Relaxed structures: Zn2Sn3O8

In Zn2Sn3O8, one Zn atom in 4 (4-fold site) was replaced by Al, Ga or Sb. All runs used one cell of 26 atoms, in which the atoms and the lattice relaxed.

Zn2Sn3O8 (P63mc), relaxed in r2SCAN (VASP):
{"group": "P6_3mc", "cell": {"a": 6.263, "c": 9.312}, "sites": [["O", "2a", 0, 0, 0.3589], ["O", "2b", "1/3", "2/3", 0.1268], ["O", "6c", 0.0321, 0.516, 0.3703], ["O", "6c", 0.1662, 0.3324, 0.6387], ["Sn", "6c", 0.1641, 0.3282, 0.2449], ["Zn", "2b", "1/3", "2/3", 0.5408], ["Zn", "2b", "1/3", "2/3", 0.9054]]}

Al substituting for Zn (4-fold site) in Zn2Sn3O8 (P63mc), 1 in 4, relaxed in r2SCAN (VASP):
{"group": "P3m1", "cell": {"a": 6.28, "c": 9.32}, "sites": [["Al", "1b", "1/3", "2/3", 0.9153], ["O", "1a", 0, 0, 0.357], ["O", "1a", 0, 0, 0.8607], ["O", "1b", "1/3", "2/3", 0.1131], ["O", "1c", "2/3", "1/3", 0.6347], ["O", "3d", 0.0003, 0.5002, 0.872], ["O", "3d", 0.0316, 0.5158, 0.3671], ["O", "3d", 0.1654, 0.3308, 0.6367], ["O", "3d", 0.3291, 0.1646, 0.1347], ["Sn", "3d", 0.1635, 0.3271, 0.2441], ["Sn", "3d", 0.3254, 0.1627, 0.7451], ["Zn", "1b", "1/3", "2/3", 0.5408], ["Zn", "1c", "2/3", "1/3", 0.0563], ["Zn", "1c", "2/3", "1/3", 0.4101]]}

Al substituting for Zn (4-fold site) in Zn2Sn3O8 (P63mc), 1 in 4, relaxed in PBEsol (VASP):
{"group": "P3m1", "cell": {"a": 6.287, "c": 9.302}, "sites": [["Al", "1b", "1/3", "2/3", 0.9127], ["O", "1a", 0, 0, 0.3583], ["O", "1a", 0, 0, 0.862], ["O", "1b", "1/3", "2/3", 0.1123], ["O", "1c", "2/3", "1/3", 0.6329], ["O", "3d", 0.0317, 0.5159, 0.3686], ["O", "3d", 0.1663, 0.3325, 0.637], ["O", "3d", 0.3296, 0.1648, 0.134], ["O", "3d", 0.5012, 0.0024, 0.8731], ["Sn", "3d", 0.1635, 0.3271, 0.2439], ["Sn", "3d", 0.3255, 0.1628, 0.7451], ["Zn", "1b", "1/3", "2/3", 0.5401], ["Zn", "1c", "2/3", "1/3", 0.0562], ["Zn", "1c", "2/3", "1/3", 0.4077]]}

Ga substituting for Zn (4-fold site) in Zn2Sn3O8 (P63mc), 1 in 4, relaxed in r2SCAN (VASP):
{"group": "P3m1", "cell": {"a": 6.294, "c": 9.355}, "sites": [["Ga", "1b", "1/3", "2/3", 0.9108], ["O", "1a", 0, 0, 0.3583], ["O", "1a", 0, 0, 0.8572], ["O", "1b", "1/3", "2/3", 0.1197], ["O", "1c", "2/3", "1/3", 0.6302], ["O", "3d", 0.0321, 0.5161, 0.3686], ["O", "3d", 0.1668, 0.3336, 0.6379], ["O", "3d", 0.3304, 0.1652, 0.1377], ["O", "3d", 0.5085, 0.017, 0.8715], ["Sn", "3d", 0.1635, 0.327, 0.2455], ["Sn", "3d", 0.3263, 0.1631, 0.7428], ["Zn", "1b", "1/3", "2/3", 0.5394], ["Zn", "1c", "2/3", "1/3", 0.0524], ["Zn", "1c", "2/3", "1/3", 0.4073]]}

Ga substituting for Zn (4-fold site) in Zn2Sn3O8 (P63mc), 1 in 4, relaxed in PBEsol (VASP):
{"group": "P3m1", "cell": {"a": 6.298, "c": 9.343}, "sites": [["Ga", "1b", "1/3", "2/3", 0.9091], ["O", "1a", 0, 0, 0.3594], ["O", "1a", 0, 0, 0.8585], ["O", "1b", "1/3", "2/3", 0.1187], ["O", "1c", "2/3", "1/3", 0.629], ["O", "3d", 0.0322, 0.5161, 0.3699], ["O", "3d", 0.1675, 0.3349, 0.6379], ["O", "3d", 0.3309, 0.1655, 0.1369], ["O", "3d", 0.5089, 0.0178, 0.8727], ["Sn", "3d", 0.1635, 0.3269, 0.2453], ["Sn", "3d", 0.3262, 0.1631, 0.7428], ["Zn", "1b", "1/3", "2/3", 0.5385], ["Zn", "1c", "2/3", "1/3", 0.0518], ["Zn", "1c", "2/3", "1/3", 0.4055]]}

Sb substituting for Zn (4-fold site) in Zn2Sn3O8 (P63mc), 1 in 4, relaxed in r2SCAN (VASP) (doubtful):
{"group": "P3m1", "cell": {"a": 6.412, "c": 9.322}, "sites": [["O", "1a", 0, 0, 0.3613], ["O", "1a", 0, 0, 0.8499], ["O", "1b", "1/3", "2/3", 0.1228], ["O", "1c", "2/3", "1/3", 0.6229], ["O", "3d", 0.0348, 0.5174, 0.3704], ["O", "3d", 0.1727, 0.3454, 0.6459], ["O", "3d", 0.3315, 0.1658, 0.1431], ["O", "3d", 0.5294, 0.0589, 0.8737], ["Sb", "1b", "1/3", "2/3", 0.8897], ["Sn", "3d", 0.1626, 0.3253, 0.2479], ["Sn", "3d", 0.3298, 0.1649, 0.7393], ["Zn", "1b", "1/3", "2/3", 0.5309], ["Zn", "1c", "2/3", "1/3", 0.0484], ["Zn", "1c", "2/3", "1/3", 0.3997]]}

Sb substituting for Zn (4-fold site) in Zn2Sn3O8 (P63mc), 1 in 4, relaxed in PBEsol (VASP):
{"group": "P3m1", "cell": {"a": 6.419, "c": 9.3}, "sites": [["O", "1a", 0, 0, 0.3613], ["O", "1a", 0, 0, 0.851], ["O", "1b", "1/3", "2/3", 0.1219], ["O", "1c", "2/3", "1/3", 0.6218], ["O", "3d", 0.0347, 0.5174, 0.3712], ["O", "3d", 0.1754, 0.3508, 0.6489], ["O", "3d", 0.3325, 0.1662, 0.1422], ["O", "3d", 0.53, 0.0599, 0.8756], ["Sb", "1b", "1/3", "2/3", 0.8818], ["Sn", "3d", 0.1629, 0.3258, 0.2464], ["Sn", "3d", 0.3305, 0.1652, 0.7403], ["Zn", "1b", "1/3", "2/3", 0.5281], ["Zn", "1c", "2/3", "1/3", 0.049], ["Zn", "1c", "2/3", "1/3", 0.3982]]}
